Relaxed structures: Zr3W3C5

Biaxial strain was applied to Zr3W3C5 in the (001) plane. Positive strain is tensile. Indices refer to the conventional cell of the ordered crystal (Cm). The atoms and the rest of the lattice relaxed, so that the only stress is the imposed one.

Zr3W3C5 (Cm), relaxed in rev-vdW-DF2 (CP2K):
{"group": "Cm", "cell": {"a": 5.514, "b": 9.545, "c": 5.549, "beta": 109.54}, "sites": [["C", "2a", 0.488, 0, 0.4798], ["C", "4b", 0.0056, 0.3355, 0.0186], ["C", "4b", 0.4963, 0.3333, 0.4813], ["W", "2a", 0.2265, 0.5, 0.262], ["W", "4b", 0.2662, 0.1791, 0.2591], ["Zr", "2a", 0.2533, 0, 0.734], ["Zr", "4b", 0.248, 0.3289, 0.7531]]}

Zr3W3C5 (Cm), -2% biaxial strain in the (001) plane, relaxed in r2SCAN (VASP):
{"group": "Cm", "cell": {"a": 5.415, "b": 9.363, "c": 5.609, "beta": 108.97}, "sites": [["C", "2a", 0.4901, 0, 0.4816], ["C", "4b", 0.0047, 0.3355, 0.0168], ["C", "4b", 0.4961, 0.3325, 0.4831], ["W", "2a", 0.2263, 0.5, 0.2603], ["W", "4b", 0.2663, 0.1791, 0.2587], ["Zr", "2a", 0.2526, 0, 0.7341], ["Zr", "4b", 0.2485, 0.3295, 0.7534]]}

Zr3W3C5 (Cm), -2% biaxial strain in the (001) plane, relaxed in PBEsol (GPAW):
{"group": "Cm", "cell": {"a": 5.363, "b": 9.282, "c": 5.563, "beta": 108.91}, "sites": [["C", "2a", 0.0095, 0.5, 0.5171], ["C", "4b", 0.0037, 0.1672, 0.516], ["C", "4b", 0.495, 0.1646, 0.9838], ["W", "2a", 0.2695, 0, 0.7393], ["W", "4b", 0.2368, 0.3225, 0.7421], ["Zr", "2a", 0.246, 0.5, 0.2626], ["Zr", "4b", 0.252, 0.1707, 0.2485]]}

Zr3W3C5 (Cm), -2% biaxial strain in the (001) plane, relaxed in rev-vdW-DF2 (CP2K):
{"group": "Cm", "cell": {"a": 5.403, "b": 9.353, "c": 5.608, "beta": 108.92}, "sites": [["C", "2a", 0.4897, 0, 0.4806], ["C", "4b", 0.0057, 0.3355, 0.0185], ["C", "4b", 0.4956, 0.3325, 0.4816], ["W", "2a", 0.23, 0.5, 0.2602], ["W", "4b", 0.2631, 0.1773, 0.2579], ["Zr", "2a", 0.2533, 0, 0.7377], ["Zr", "4b", 0.2491, 0.3298, 0.7526]]}

Zr3W3C5 (Cm), -1% biaxial strain in the (001) plane, relaxed in r2SCAN (VASP):
{"group": "Cm", "cell": {"a": 5.47, "b": 9.458, "c": 5.58, "beta": 109.27}, "sites": [["C", "2a", 0.4892, 0, 0.4811], ["C", "4b", 0.0047, 0.3355, 0.0169], ["C", "4b", 0.4964, 0.3329, 0.483], ["W", "2a", 0.2246, 0.5, 0.2612], ["W", "4b", 0.2679, 0.18, 0.2593], ["Zr", "2a", 0.2525, 0, 0.7321], ["Zr", "4b", 0.2478, 0.329, 0.7536]]}

Zr3W3C5 (Cm), -1% biaxial strain in the (001) plane, relaxed in PBEsol (GPAW):
{"group": "Cm", "cell": {"a": 5.417, "b": 9.377, "c": 5.533, "beta": 109.21}, "sites": [["C", "2a", 0.0103, 0.5, 0.5175], ["C", "4b", 0.0034, 0.1667, 0.5162], ["C", "4b", 0.4951, 0.1647, 0.9838], ["W", "2a", 0.271, 0, 0.7384], ["W", "4b", 0.2354, 0.3217, 0.7415], ["Zr", "2a", 0.2459, 0.5, 0.2643], ["Zr", "4b", 0.2526, 0.1712, 0.2484]]}

Zr3W3C5 (Cm), -1% biaxial strain in the (001) plane, relaxed in rev-vdW-DF2 (CP2K):
{"group": "Cm", "cell": {"a": 5.458, "b": 9.449, "c": 5.578, "beta": 109.23}, "sites": [["C", "2a", 0.4889, 0, 0.4803], ["C", "4b", 0.0056, 0.3356, 0.0185], ["C", "4b", 0.496, 0.3329, 0.4815], ["W", "2a", 0.2285, 0.5, 0.2611], ["W", "4b", 0.2646, 0.1782, 0.2585], ["Zr", "2a", 0.2533, 0, 0.7359], ["Zr", "4b", 0.2485, 0.3294, 0.7528]]}

Zr3W3C5 (Cm), +1% biaxial strain in the (001) plane, relaxed in r2SCAN (VASP):
{"group": "Cm", "cell": {"a": 5.58, "b": 9.649, "c": 5.528, "beta": 109.88}, "sites": [["C", "2a", 0.0125, 0.5, 0.5199], ["C", "4b", 0.0028, 0.1662, 0.5176], ["C", "4b", 0.4951, 0.1646, 0.9824], ["W", "2a", 0.2798, 0, 0.7371], ["W", "4b", 0.2287, 0.318, 0.7395], ["Zr", "2a", 0.2476, 0.5, 0.2724], ["Zr", "4b", 0.2534, 0.1721, 0.2458]]}

Zr3W3C5 (Cm), +1% biaxial strain in the (001) plane, relaxed in PBEsol (GPAW):
{"group": "Cm", "cell": {"a": 5.527, "b": 9.566, "c": 5.478, "beta": 109.82}, "sites": [["C", "2a", 0.4881, 0, 0.4815], ["C", "4b", 0.005, 0.3352, 0.0166], ["C", "4b", 0.4973, 0.3342, 0.4831], ["W", "2a", 0.2251, 0.5, 0.2634], ["W", "4b", 0.2677, 0.1803, 0.2597], ["Zr", "2a", 0.2543, 0, 0.7321], ["Zr", "4b", 0.2462, 0.3279, 0.7521]]}

Zr3W3C5 (Cm), +1% biaxial strain in the (001) plane, relaxed in rev-vdW-DF2 (CP2K):
{"group": "Cm", "cell": {"a": 5.569, "b": 9.639, "c": 5.522, "beta": 109.85}, "sites": [["C", "2a", 0.0127, 0.5, 0.5206], ["C", "4b", 0.0034, 0.1663, 0.519], ["C", "4b", 0.4944, 0.1645, 0.9813], ["W", "2a", 0.2757, 0, 0.7371], ["W", "4b", 0.2321, 0.3198, 0.7403], ["Zr", "2a", 0.2468, 0.5, 0.2681], ["Zr", "4b", 0.2525, 0.1715, 0.2465]]}

Zr3W3C5 (Cm), +2% biaxial strain in the (001) plane, relaxed in r2SCAN (VASP):
{"group": "Cm", "cell": {"a": 5.636, "b": 9.745, "c": 5.506, "beta": 110.19}, "sites": [["C", "2a", 0.4869, 0, 0.4795], ["C", "4b", 0.0051, 0.3354, 0.018], ["C", "4b", 0.4974, 0.3341, 0.4822], ["W", "2a", 0.2175, 0.5, 0.2635], ["W", "4b", 0.2732, 0.1831, 0.261], ["Zr", "2a", 0.2521, 0, 0.7251], ["Zr", "4b", 0.2461, 0.3275, 0.7548]]}

Zr3W3C5 (Cm), +2% biaxial strain in the (001) plane, relaxed in PBEsol (GPAW):
{"group": "Cm", "cell": {"a": 5.582, "b": 9.661, "c": 5.453, "beta": 110.13}, "sites": [["C", "2a", 0.0126, 0.5, 0.519], ["C", "4b", 0.0024, 0.1653, 0.5173], ["C", "4b", 0.4949, 0.1648, 0.9831], ["W", "2a", 0.2772, 0, 0.7356], ["W", "4b", 0.2306, 0.3187, 0.7398], ["Zr", "2a", 0.2458, 0.5, 0.2699], ["Zr", "4b", 0.2543, 0.1726, 0.2475]]}

Zr3W3C5 (Cm), +2% biaxial strain in the (001) plane, relaxed in rev-vdW-DF2 (CP2K):
{"group": "Cm", "cell": {"a": 5.624, "b": 9.735, "c": 5.498, "beta": 110.16}, "sites": [["C", "2a", 0.4864, 0, 0.4789], ["C", "4b", 0.0057, 0.3355, 0.019], ["C", "4b", 0.497, 0.3342, 0.4805], ["W", "2a", 0.2218, 0.5, 0.2638], ["W", "4b", 0.2698, 0.1813, 0.2602], ["Zr", "2a", 0.253, 0, 0.7297], ["Zr", "4b", 0.247, 0.328, 0.754]]}

Zr3W3C5 (Cm), +2% biaxial strain in the (001) plane, other dimensions held, relaxed in r2SCAN (VASP):
{"group": "Cm", "cell": {"a": 5.636, "b": 9.745, "c": 5.565, "beta": 109.93}, "sites": [["C", "2a", 0.4872, 0, 0.4792], ["C", "4b", 0.005, 0.3352, 0.0184], ["C", "4b", 0.4972, 0.334, 0.4824], ["W", "2a", 0.2155, 0.5, 0.2633], ["W", "4b", 0.275, 0.1844, 0.2615], ["Zr", "2a", 0.2516, 0, 0.7231], ["Zr", "4b", 0.2456, 0.3272, 0.7548]]}

Zr3W3C5 (Cm), +2% biaxial strain in the (001) plane, other dimensions held, relaxed in PBEsol (GPAW):
{"group": "Cm", "cell": {"a": 5.582, "b": 9.661, "c": 5.517, "beta": 109.88}, "sites": [["C", "2a", 0.4876, 0, 0.4807], ["C", "4b", 0.0051, 0.3351, 0.0174], ["C", "4b", 0.4974, 0.3347, 0.4827], ["W", "2a", 0.2212, 0.5, 0.2644], ["W", "4b", 0.271, 0.1824, 0.2609], ["Zr", "2a", 0.254, 0, 0.7283], ["Zr", "4b", 0.2451, 0.3271, 0.7523]]}

Zr3W3C5 (Cm), +2% biaxial strain in the (001) plane, other dimensions held, relaxed in rev-vdW-DF2 (CP2K):
{"group": "Cm", "cell": {"a": 5.624, "b": 9.735, "c": 5.561, "beta": 109.9}, "sites": [["C", "2a", 0.4868, 0, 0.4786], ["C", "4b", 0.0056, 0.3354, 0.0195], ["C", "4b", 0.4967, 0.3342, 0.4807], ["W", "2a", 0.2199, 0.5, 0.2638], ["W", "4b", 0.2714, 0.1825, 0.2608], ["Zr", "2a", 0.2527, 0, 0.7278], ["Zr", "4b", 0.2465, 0.3277, 0.7539]]}
